Relaxed structures: AuAg

The amount of Cd in AuAg was varied, by putting it in place of one Au atom in cells of 36, 24 and 16 atoms. In each cell the atoms and the lattice relaxed.

AuAg (P-6m2), relaxed in r2SCAN (VASP):
{"group": "P-6m2", "cell": {"a": 2.889, "c": 4.817}, "sites": [["Ag", "1b", 0, 0, 0.5], ["Au", "1e", "2/3", "1/3", 0]]}

Cd substituting for Au in AuAg (P-6m2), 5.56% Cd, relaxed in r2SCAN (VASP) (doubtful: differences from other cells or methods may come from unequal k-meshes, smearings or other settings):
{"group": "P-6m2", "cell": {"a": 8.721, "c": 9.589}, "sites": [["Ag", "6n", 0.1111, 0.5555, 0.2495], ["Ag", "6n", 0.1115, 0.2229, 0.2511], ["Ag", "6n", 0.4441, 0.2221, 0.2495], ["Au", "1b", 0, 0, 0.5], ["Au", "1c", "1/3", "2/3", 0], ["Au", "1d", "1/3", "2/3", 0.5], ["Au", "1e", "2/3", "1/3", 0], ["Au", "1f", "2/3", "1/3", 0.5], ["Au", "6l", 0.0002, 0.3329, 0], ["Au", "6m", 0.334, 0.0002, 0.5], ["Cd", "1a", 0, 0, 0]]}

Cd substituting for Au in AuAg (P-6m2), 5.56% Cd, relaxed in PBEsol (VASP):
{"group": "P-6m2", "cell": {"a": 8.598, "c": 9.488}, "sites": [["Ag", "6n", 0.1111, 0.5556, 0.2495], ["Ag", "6n", 0.1115, 0.2231, 0.2508], ["Ag", "6n", 0.4442, 0.2221, 0.2495], ["Au", "1b", 0, 0, 0.5], ["Au", "1c", "1/3", "2/3", 0], ["Au", "1d", "1/3", "2/3", 0.5], ["Au", "1e", "2/3", "1/3", 0], ["Au", "1f", "2/3", "1/3", 0.5], ["Au", "6l", 0.0001, 0.3333, 0], ["Au", "6m", 0.3339, 0.0001, 0.5], ["Cd", "1a", 0, 0, 0]]}

Cd substituting for Au in AuAg (P-6m2), 8.33% Cd, relaxed in r2SCAN (VASP) (doubtful: differences from other cells or methods may come from unequal k-meshes, smearings or other settings):
{"group": "R32", "cell": {"a": 10.05, "c": 14.434}, "sites": [["Ag", "9e", 0, 0.1665, 0.5], ["Ag", "9e", 0, 0.6657, 0.5], ["Ag", "18f", 0.0002, 0.1671, 0.1678], ["Au", "6c", 0, 0, 0.334], ["Au", "9d", 0, 0.5007, 0], ["Au", "18f", 0.0001, 0.4997, 0.6674], ["Cd", "3a", 0, 0, 0]]}

Cd substituting for Au in AuAg (P-6m2), 8.33% Cd, relaxed in PBEsol (VASP):
{"group": "R32", "cell": {"a": 9.938, "c": 14.224}, "sites": [["Ag", "9d", 0, 0.1664, 0], ["Ag", "9d", 0, 0.6658, 0], ["Ag", "18f", 0.0002, 0.1673, 0.6676], ["Au", "6c", 0, 0, 0.1661], ["Au", "9e", 0, 0.5005, 0.5], ["Au", "18f", 0.0004, 0.5, 0.8328], ["Cd", "3b", 0, 0, 0.5]]}

Cd substituting for Au in AuAg (P-6m2), 12.5% Cd, relaxed in r2SCAN (VASP):
{"group": "Fmm2", "cell": {"a": 9.608, "b": 11.603, "c": 10.087}, "sites": [["Ag", "8b", 0.25, 0.25, 0.1261], ["Ag", "8d", 0.248, 0, 0.1243], ["Ag", "16e", 0.2481, 0.1254, 0.3755], ["Au", "4a", 0, 0, 0.2906], ["Au", "8c", 0, 0.1245, 0.5412], ["Au", "8c", 0, 0.1258, 0.0414], ["Au", "8c", 0, 0.2485, 0.7915], ["Cd", "4a", 0, 0, 0.7918]]}

Cd substituting for Au in AuAg (P-6m2), 12.5% Cd, relaxed in PBEsol (VASP):
{"group": "Fmm2", "cell": {"a": 9.486, "b": 11.474, "c": 9.956}, "sites": [["Ag", "8b", 0.25, 0.25, 0.1261], ["Ag", "8d", 0.2483, 0, 0.1242], ["Ag", "16e", 0.2485, 0.1254, 0.3756], ["Au", "4a", 0, 0, 0.2908], ["Au", "8c", 0, 0.1247, 0.5408], ["Au", "8c", 0, 0.1258, 0.0418], ["Au", "8c", 0, 0.249, 0.7914], ["Cd", "4a", 0, 0, 0.7916]]}
